Relaxed structures from a DFT study of Mg on In's site in InP (F-43m)

They can include metastable forms, forms that only their symmetry keeps from distorting, and reference structures, such as a clean host or a free molecule. Many lattices were held, and may come from another functional.

A supercell with the defect (31 In, 1 Mg and 32 P atoms, charge -1), relaxed in r2SCAN:
64
Lattice="0 11.8937 0 -11.8937 0 0 0 0 11.8937" pbc="T T T"
Mg -0.001 0 0.001
In -8.941 2.952 0.03
In -5.948 5.945 0.001
In -0.001 5.945 0.001
In -2.954 8.94 0.03
In -5.948 11.892 0.001
P -10.434 1.46 1.458
P -4.451 1.487 1.484
P -7.432 4.462 1.484
P -1.485 4.452 1.485
P -10.407 7.443 1.484
P -4.46 7.434 1.484
P -7.441 10.409 1.485
P -1.458 10.436 1.458
In -8.941 0.029 2.955
In -11.866 2.952 2.955
In -5.945 2.967 2.969
In -8.927 5.948 2.969
In -2.969 5.944 2.969
In -5.95 8.924 2.969
In -0.03 8.94 2.954
In -2.954 11.864 2.954
P -7.431 1.487 4.46
P -1.485 1.487 4.451
P -10.408 4.462 4.46
P -4.458 4.461 4.458
P -7.434 7.435 4.458
P -1.484 7.434 4.46
P -10.407 10.409 4.451
P -4.46 10.409 4.46
In -2.969 2.968 5.946
In -5.948 5.945 5.948
In -0.001 5.946 5.948
In -8.927 8.924 5.946
In -5.948 11.891 5.948
In -0.001 11.892 5.948
In -8.926 2.967 5.95
In -2.969 8.924 5.95
P -10.407 1.487 7.44
P -4.461 1.487 7.431
P -7.434 4.46 7.434
P -1.485 4.462 7.432
P -10.408 7.434 7.432
P -4.458 7.436 7.434
P -7.432 10.409 7.432
P -1.485 10.409 7.441
In -2.955 0.029 8.941
In -5.95 2.967 8.926
In -0.03 2.953 8.941
In -8.927 5.944 8.927
In -2.969 5.949 8.927
In -11.866 8.94 8.942
In -5.945 8.925 8.927
In -8.942 11.864 8.942
P -7.441 1.487 10.407
P -1.458 1.46 10.433
P -10.407 4.453 10.407
P -4.46 4.462 10.407
P -7.431 7.434 10.408
P -1.484 7.443 10.407
P -10.434 10.436 10.434
P -4.451 10.41 10.407
In -2.955 2.952 11.865
In -8.941 8.939 11.866

A supercell with the defect (107 In, 1 Mg and 108 P atoms, charge -1), relaxed in r2SCAN:
216
Lattice="0 17.8406 0 -17.8406 0 0 0 0 17.8406" pbc="T T T"
In -11.909 0 0
In -5.931 0 0
Mg 0.002 0.002 -0.002
In -14.89 2.95 0.033
In -8.92 2.97 0
In -11.895 5.945 0.002
In -5.946 5.946 -0.001
In 0 5.931 0
In -14.871 8.92 0
In -8.92 8.92 0
In -2.97 8.92 0
In -11.895 11.895 -0.001
In -5.945 11.896 0.001
In 0 11.909 0
In -8.92 14.871 0
In -2.95 14.891 0.031
P -16.382 1.458 1.461
P -10.411 1.485 1.486
P -4.447 1.486 1.486
P -1.486 4.447 1.486
P -13.38 4.461 1.484
P -7.432 4.458 1.487
P -16.355 7.43 1.485
P -10.406 7.434 1.487
P -4.458 7.432 1.487
P -13.383 10.408 1.487
P -7.434 10.407 1.486
P -1.485 10.411 1.485
P -16.355 13.393 1.486
P -10.408 13.383 1.487
P -4.46 13.38 1.483
P -13.393 16.355 1.486
P -7.43 16.356 1.485
P -1.457 16.384 1.457
In -14.889 0.031 2.952
In -8.92 0 2.97
In -17.809 2.952 2.952
In -11.9 2.973 2.973
In -5.936 2.965 2.965
In -14.868 5.941 2.973
In -8.919 5.944 2.972
In -2.965 5.936 2.965
In -11.896 8.921 2.972
In -5.944 8.92 2.972
In 0 8.92 2.97
In -14.876 11.904 2.965
In -8.921 11.897 2.972
In -2.973 11.9 2.973
In -11.904 14.876 2.965
In -5.941 14.868 2.972
In -0.031 14.89 2.95
In -2.95 17.81 2.95
P -1.486 1.486 4.447
P -16.355 16.355 4.448
P -13.379 1.484 4.462
P -7.432 1.487 4.458
P -16.357 4.462 4.462
P -10.407 4.46 4.46
P -4.458 4.458 4.458
P -13.381 7.434 4.46
P -7.433 7.433 4.459
P -1.487 7.432 4.458
P -16.353 10.409 4.458
P -10.407 10.408 4.459
P -4.459 10.408 4.459
P -13.383 13.383 4.458
P -7.433 13.382 4.459
P -1.483 13.38 4.46
P -10.408 16.354 4.458
P -4.46 16.358 4.46
In -11.895 0.001 5.946
In -5.945 -0.001 5.945
In 0 0 5.931
In -14.868 2.973 5.942
In -8.919 2.972 5.944
In -2.965 2.965 5.936
In -11.895 5.946 5.946
In -5.943 5.944 5.943
In 0.001 5.946 5.946
In -14.869 8.922 5.944
In -8.92 8.921 5.945
In -2.972 8.92 5.944
In -11.897 11.898 5.943
In -5.945 11.895 5.945
In -0.001 11.896 5.945
In -14.876 14.876 5.936
In -8.921 14.869 5.944
In -2.973 14.868 5.941
P -16.355 1.485 7.43
P -10.406 1.487 7.434
P -4.458 1.487 7.432
P -13.381 4.46 7.434
P -7.433 4.46 7.433
P -1.487 4.458 7.432
P -16.354 7.434 7.434
P -10.407 7.434 7.434
P -4.459 7.433 7.433
P -13.381 10.408 7.433
P -7.433 10.408 7.433
P -1.486 10.407 7.434
P -16.353 13.383 7.432
P -10.407 13.381 7.432
P -4.459 13.381 7.433
P -13.383 16.354 7.432
P -7.434 16.354 7.434
P -1.485 16.356 7.43
In -14.871 0 8.92
In -8.92 0 8.92
In -2.97 0 8.92
In -11.897 2.971 8.922
In -5.944 2.972 8.919
In 0 2.97 8.92
In -14.869 5.944 8.922
In -8.92 5.945 8.921
In -2.972 5.944 8.919
In -11.896 8.92 8.921
In -5.945 8.921 8.92
In 0 8.92 8.92
In -14.869 11.896 8.919
In -8.92 11.895 8.92
In -2.972 11.897 8.921
In -11.896 14.869 8.919
In -5.944 14.869 8.921
In 0 14.871 8.92
P -13.383 1.487 10.409
P -7.434 1.487 10.407
P -1.485 1.485 10.411
P -16.354 4.457 10.409
P -10.408 4.459 10.408
P -4.46 4.46 10.407
P -13.381 7.433 10.408
P -7.434 7.434 10.407
P -1.487 7.434 10.406
P -16.353 10.406 10.407
P -10.407 10.407 10.407
P -4.459 10.408 10.407
P -13.381 13.381 10.407
P -7.433 13.381 10.407
P -1.487 13.383 10.408
P -16.355 16.355 10.411
P -10.406 16.354 10.406
P -4.458 16.354 10.408
In -5.946 0.001 11.895
In 0 0 11.909
In -14.876 2.965 11.905
In -8.922 2.971 11.897
In -2.973 2.973 11.899
In -11.897 5.944 11.897
In -5.946 5.946 11.895
In -0.002 5.945 11.895
In -14.869 8.918 11.897
In -8.92 8.92 11.896
In -2.972 8.921 11.896
In -11.895 11.894 11.895
In -5.943 11.897 11.897
In 0.001 11.895 11.895
In -14.867 14.867 11.899
In -8.919 14.869 11.896
In -2.965 14.876 11.904
In -11.895 17.839 11.895
P -16.355 1.486 13.394
P -10.409 1.487 13.383
P -4.462 1.484 13.379
P -13.382 4.458 13.383
P -7.434 4.46 13.381
P -1.484 4.461 13.379
P -16.354 7.431 13.383
P -10.408 7.433 13.381
P -4.46 7.434 13.381
P -13.381 10.406 13.381
P -7.433 10.408 13.381
P -1.487 10.409 13.383
P -16.357 13.379 13.379
P -10.407 13.381 13.381
P -4.458 13.383 13.382
P -13.379 16.356 13.379
P -7.432 16.353 13.383
P -1.486 16.355 13.393
In -8.92 0 14.871
In -2.952 0.031 14.889
In -11.905 2.964 14.876
In -5.942 2.973 14.868
In -0.033 2.95 14.89
In -14.876 5.935 14.876
In -8.922 5.944 14.869
In -2.973 5.941 14.868
In -11.897 8.918 14.869
In -5.944 8.921 14.869
In 0 8.92 14.871
In -14.868 11.899 14.868
In -8.919 11.896 14.869
In -2.965 11.905 14.876
In -17.809 14.889 14.889
In -11.899 14.867 14.868
In -5.936 14.876 14.876
In -14.89 17.808 14.89
P -13.394 1.485 16.355
P -7.43 1.485 16.355
P -1.461 1.458 16.382
P -16.356 4.446 16.355
P -10.409 4.457 16.354
P -4.462 4.461 16.357
P -13.383 7.431 16.354
P -7.434 7.434 16.354
P -1.485 7.43 16.355
P -16.355 10.41 16.355
P -10.406 10.406 16.354
P -4.458 10.409 16.353
P -13.379 13.379 16.357
P -7.432 13.383 16.353
P -1.486 13.393 16.355
P -16.382 16.38 16.382
P -10.411 16.355 16.355
P -4.447 16.355 16.355
In -2.952 2.951 17.809
In -14.889 14.889 17.809

A supercell with the defect (31 In, 1 Mg and 32 P atoms, charge -1), relaxed in HSE06 with r2SCAN's correction to the forces for the k-mesh:
64
Lattice="0 11.8446 0 -11.8446 0 0 0 0 11.8446" pbc="T T T"
In -8.902 2.942 0.029
In -5.923 5.921 0
In 0 5.921 0.001
In -2.945 8.9 0.029
In -5.923 11.843 0.001
Mg -0.003 11.843 0.003
P -10.385 1.46 1.457
P -4.433 1.48 1.479
P -7.401 4.444 1.478
P -1.478 4.434 1.478
P -10.364 7.412 1.479
P -4.443 7.402 1.479
P -7.41 10.366 1.479
P -1.46 10.385 1.46
In -8.903 0.029 2.944
In -11.817 2.942 2.944
In -0.029 8.9 2.944
In -2.945 11.816 2.945
In -5.921 2.955 2.957
In -8.889 5.924 2.957
In -2.956 5.919 2.956
In -5.926 8.888 2.957
P -7.4 1.481 4.443
P -1.479 1.48 4.433
P -10.364 4.444 4.442
P -4.439 4.442 4.439
P -7.403 7.404 4.44
P -1.479 7.402 4.443
P -10.364 10.366 4.433
P -4.443 10.365 4.443
In -8.889 2.956 5.925
In -2.957 2.956 5.921
In -5.922 5.921 5.923
In 0 5.921 5.923
In -8.89 8.888 5.921
In -2.957 8.888 5.926
In -5.924 11.843 5.924
In -0.001 11.843 5.923
P -10.364 1.481 7.409
P -4.443 1.481 7.4
P -7.403 4.442 7.402
P -1.479 4.444 7.401
P -10.365 7.403 7.4
P -4.44 7.404 7.403
P -7.401 10.366 7.401
P -1.479 10.367 7.41
In -2.944 0.029 8.903
In -0.029 2.942 8.902
In -5.925 2.956 8.889
In -8.888 5.92 8.889
In -2.957 5.924 8.89
In -11.817 8.902 8.903
In -5.921 8.888 8.889
In -8.903 11.817 8.903
P -7.409 1.481 10.364
P -1.457 1.46 10.385
P -10.363 4.435 10.363
P -4.442 4.444 10.364
P -7.4 7.403 10.364
P -1.478 7.412 10.365
P -10.385 10.388 10.385
P -4.433 10.366 10.364
In -2.944 2.942 11.817
In -8.903 8.901 11.817

A supercell with the defect (31 In, 1 Mg and 32 P atoms, charge -1), relaxed in PBEsol with r2SCAN's correction to the forces for the k-mesh:
64
Lattice="0 11.8636 0 -11.8636 0 0 0 0 11.8636" pbc="T T T"
In -5.932 0 0
Mg -0.001 0 0.001
In -8.918 2.945 0.032
In -5.932 5.932 0
In 0 5.931 0
In -2.948 8.916 0.03
P -10.409 1.455 1.456
P -4.439 1.483 1.481
P -1.48 4.44 1.48
P -7.412 4.451 1.479
P -10.38 7.424 1.481
P -4.449 7.415 1.481
P -7.423 10.384 1.48
P -1.454 10.41 1.454
In -8.917 0.029 2.95
In -11.836 2.946 2.949
In -0.03 8.915 2.948
In -2.948 11.833 2.949
In -5.93 2.961 2.961
In -8.903 5.932 2.962
In -2.96 5.928 2.96
In -5.936 8.902 2.961
P -7.412 1.484 4.449
P -1.481 1.483 4.439
P -4.446 4.449 4.446
P -10.381 4.45 4.449
P -7.415 7.417 4.446
P -1.481 7.415 4.449
P -10.38 10.382 4.439
P -4.449 10.382 4.449
In -5.932 0 5.932
In 0 0 5.932
In -8.904 2.959 5.937
In -2.961 2.961 5.93
In -5.932 5.931 5.932
In 0 5.932 5.932
In -8.903 8.902 5.93
In -2.961 8.902 5.936
P -10.381 1.482 7.424
P -4.45 1.484 7.412
P -7.415 4.45 7.415
P -1.48 4.452 7.412
P -10.38 7.415 7.413
P -4.446 7.417 7.415
P -7.412 10.384 7.412
P -1.48 10.384 7.423
In -2.949 0.029 8.917
In -0.033 2.945 8.918
In -5.937 2.959 8.904
In -8.905 5.927 8.905
In -2.961 5.933 8.904
In -11.836 8.916 8.917
In -5.93 8.902 8.903
In -8.918 11.831 8.918
P -7.424 1.482 10.381
P -1.456 1.455 10.408
P -10.382 4.439 10.381
P -4.449 4.45 10.38
P -7.413 7.415 10.38
P -1.481 7.425 10.381
P -10.409 10.408 10.409
P -4.439 10.383 10.38
In -2.949 2.946 11.835
In -8.917 8.915 11.836
